Relaxed structures: Ti2AlN

In Ti2AlN, one N atom in 8 was replaced by F, P or Se. All runs used one cell of 32 atoms, in which the atoms and the lattice relaxed.

F substituting for N in Ti2AlN (P63/mmc), 1 in 8, relaxed in r2SCAN:
{"group": "P-3m1", "cell": {"a": 5.947, "c": 13.734}, "sites": [["Al", "2d", "1/3", "2/3", 0.7458], ["Al", "6i", 0.1677, 0.3353, 0.2508], ["F", "1a", 0, 0, 0], ["N", "1b", 0, 0, 0.5], ["N", "3e", 0, 0.5, 0], ["N", "3f", 0, 0.5, 0.5], ["Ti", "2d", "1/3", "2/3", 0.0849], ["Ti", "2d", "1/3", "2/3", 0.4156], ["Ti", "6i", 0.1663, 0.3326, 0.585], ["Ti", "6i", 0.1773, 0.3547, 0.9078]]}

F substituting for N in Ti2AlN (P63/mmc), 1 in 8, relaxed in PBEsol:
{"group": "P-3m1", "cell": {"a": 5.923, "c": 13.63}, "sites": [["Al", "2d", "1/3", "2/3", 0.7463], ["Al", "6i", 0.1673, 0.3346, 0.2508], ["F", "1a", 0, 0, 0], ["N", "1b", 0, 0, 0.5], ["N", "3e", 0, 0.5, 0], ["N", "3f", 0, 0.5, 0.5], ["Ti", "2d", "1/3", "2/3", 0.0845], ["Ti", "2d", "1/3", "2/3", 0.4159], ["Ti", "6i", 0.1664, 0.3328, 0.5846], ["Ti", "6i", 0.1768, 0.3536, 0.9091]]}

F substituting for N in Ti2AlN (P63/mmc), 1 in 8, relaxed in r2SCAN+rVV10:
{"group": "P-3m1", "cell": {"a": 5.933, "c": 13.713}, "sites": [["Al", "2d", "1/3", "2/3", 0.7459], ["Al", "6i", 0.1676, 0.3352, 0.2508], ["F", "1a", 0, 0, 0], ["N", "1b", 0, 0, 0.5], ["N", "3e", 0, 0.5, 0], ["N", "3f", 0, 0.5, 0.5], ["Ti", "2d", "1/3", "2/3", 0.085], ["Ti", "2d", "1/3", "2/3", 0.4154], ["Ti", "6i", 0.1663, 0.3326, 0.5851], ["Ti", "6i", 0.177, 0.354, 0.9078]]}

F substituting for N in Ti2AlN (P63/mmc), 1 in 8, relaxed in HSE06:
{"group": "P-3m1", "cell": {"a": 5.924, "c": 13.675}, "sites": [["Al", "2d", "1/3", "2/3", 0.7456], ["Al", "6i", 0.1678, 0.3355, 0.2506], ["F", "1a", 0, 0, 0], ["N", "1b", 0, 0, 0.5], ["N", "3e", 0, 0.5, 0], ["N", "3f", 0, 0.5, 0.5], ["Ti", "2d", "1/3", "2/3", 0.0844], ["Ti", "2d", "1/3", "2/3", 0.4158], ["Ti", "6i", 0.1662, 0.3324, 0.5847], ["Ti", "6i", 0.1782, 0.3563, 0.908]]}

P substituting for N in Ti2AlN (P63/mmc), 1 in 8, relaxed in r2SCAN:
{"group": "P-3m1", "cell": {"a": 6.051, "c": 13.666}, "sites": [["Al", "2d", "1/3", "2/3", 0.7436], ["Al", "6i", 0.1695, 0.3389, 0.2521], ["N", "1b", 0, 0, 0.5], ["N", "3e", 0, 0.5, 0], ["N", "3f", 0, 0.5, 0.5], ["P", "1a", 0, 0, 0], ["Ti", "2d", "1/3", "2/3", 0.0853], ["Ti", "2d", "1/3", "2/3", 0.4169], ["Ti", "6i", 0.1663, 0.3325, 0.584], ["Ti", "6i", 0.1789, 0.3579, 0.9088]]}

P substituting for N in Ti2AlN (P63/mmc), 1 in 8, relaxed in PBEsol:
{"group": "P-3m1", "cell": {"a": 6.025, "c": 13.573}, "sites": [["Al", "2d", "1/3", "2/3", 0.7434], ["Al", "6i", 0.169, 0.338, 0.252], ["N", "1b", 0, 0, 0.5], ["N", "3e", 0, 0.5, 0], ["N", "3f", 0, 0.5, 0.5], ["P", "1a", 0, 0, 0], ["Ti", "2d", "1/3", "2/3", 0.0846], ["Ti", "2d", "1/3", "2/3", 0.4174], ["Ti", "6i", 0.1663, 0.3326, 0.5834], ["Ti", "6i", 0.1792, 0.3584, 0.9093]]}

P substituting for N in Ti2AlN (P63/mmc), 1 in 8, relaxed in r2SCAN+rVV10:
{"group": "P-3m1", "cell": {"a": 6.039, "c": 13.646}, "sites": [["Al", "2d", "1/3", "2/3", 0.7436], ["Al", "6i", 0.1694, 0.3388, 0.2521], ["N", "1b", 0, 0, 0.5], ["N", "3e", 0, 0.5, 0], ["N", "3f", 0, 0.5, 0.5], ["P", "1a", 0, 0, 0], ["Ti", "2d", "1/3", "2/3", 0.0853], ["Ti", "2d", "1/3", "2/3", 0.4168], ["Ti", "6i", 0.1663, 0.3325, 0.5841], ["Ti", "6i", 0.1789, 0.3578, 0.9086]]}

P substituting for N in Ti2AlN (P63/mmc), 1 in 8, relaxed in HSE06:
{"group": "P-3m1", "cell": {"a": 6.03, "c": 13.588}, "sites": [["Al", "2d", "1/3", "2/3", 0.7436], ["Al", "6i", 0.1693, 0.3386, 0.2521], ["N", "1b", 0, 0, 0.5], ["N", "3e", 0, 0.5, 0], ["N", "3f", 0, 0.5, 0.5], ["P", "1a", 0, 0, 0], ["Ti", "2d", "1/3", "2/3", 0.0853], ["Ti", "2d", "1/3", "2/3", 0.4172], ["Ti", "6i", 0.1663, 0.3325, 0.5835], ["Ti", "6i", 0.179, 0.358, 0.9091]]}

Se substituting for N in Ti2AlN (P63/mmc), 1 in 8, relaxed in r2SCAN:
{"group": "P-3m1", "cell": {"a": 6.07, "c": 13.701}, "sites": [["Al", "2d", "1/3", "2/3", 0.7412], ["Al", "6i", 0.1699, 0.3398, 0.2527], ["N", "1b", 0, 0, 0.5], ["N", "3e", 0, 0.5, 0], ["N", "3f", 0, 0.5, 0.5], ["Se", "1a", 0, 0, 0], ["Ti", "2d", "1/3", "2/3", 0.0847], ["Ti", "2d", "1/3", "2/3", 0.4174], ["Ti", "6i", 0.1662, 0.3323, 0.5835], ["Ti", "6i", 0.1829, 0.3658, 0.905]]}

Se substituting for N in Ti2AlN (P63/mmc), 1 in 8, relaxed in PBEsol:
{"group": "P-3m1", "cell": {"a": 6.044, "c": 13.605}, "sites": [["Al", "2d", "1/3", "2/3", 0.7411], ["Al", "6i", 0.1693, 0.3387, 0.2527], ["N", "1b", 0, 0, 0.5], ["N", "3e", 0, 0.5, 0], ["N", "3f", 0, 0.5, 0.5], ["Se", "1a", 0, 0, 0], ["Ti", "2d", "1/3", "2/3", 0.0842], ["Ti", "2d", "1/3", "2/3", 0.4179], ["Ti", "6i", 0.1662, 0.3324, 0.5829], ["Ti", "6i", 0.183, 0.366, 0.9059]]}

Se substituting for N in Ti2AlN (P63/mmc), 1 in 8, relaxed in r2SCAN+rVV10:
{"group": "P-3m1", "cell": {"a": 6.055, "c": 13.683}, "sites": [["Al", "2d", "1/3", "2/3", 0.7412], ["Al", "6i", 0.1698, 0.3397, 0.2527], ["N", "1b", 0, 0, 0.5], ["N", "3e", 0, 0.5, 0], ["N", "3f", 0, 0.5, 0.5], ["Se", "1a", 0, 0, 0], ["Ti", "2d", "1/3", "2/3", 0.0848], ["Ti", "2d", "1/3", "2/3", 0.4173], ["Ti", "6i", 0.1662, 0.3323, 0.5836], ["Ti", "6i", 0.1828, 0.3656, 0.9048]]}

Se substituting for N in Ti2AlN (P63/mmc), 1 in 8, relaxed in HSE06:
{"group": "P-3m1", "cell": {"a": 6.049, "c": 13.61}, "sites": [["Al", "2d", "1/3", "2/3", 0.7414], ["Al", "6i", 0.1696, 0.3392, 0.2526], ["N", "1b", 0, 0, 0.5], ["N", "3e", 0, 0.5, 0], ["N", "3f", 0, 0.5, 0.5], ["Se", "1a", 0, 0, 0], ["Ti", "2d", "1/3", "2/3", 0.0847], ["Ti", "2d", "1/3", "2/3", 0.4178], ["Ti", "6i", 0.1662, 0.3324, 0.5831], ["Ti", "6i", 0.1828, 0.3657, 0.9055]]}
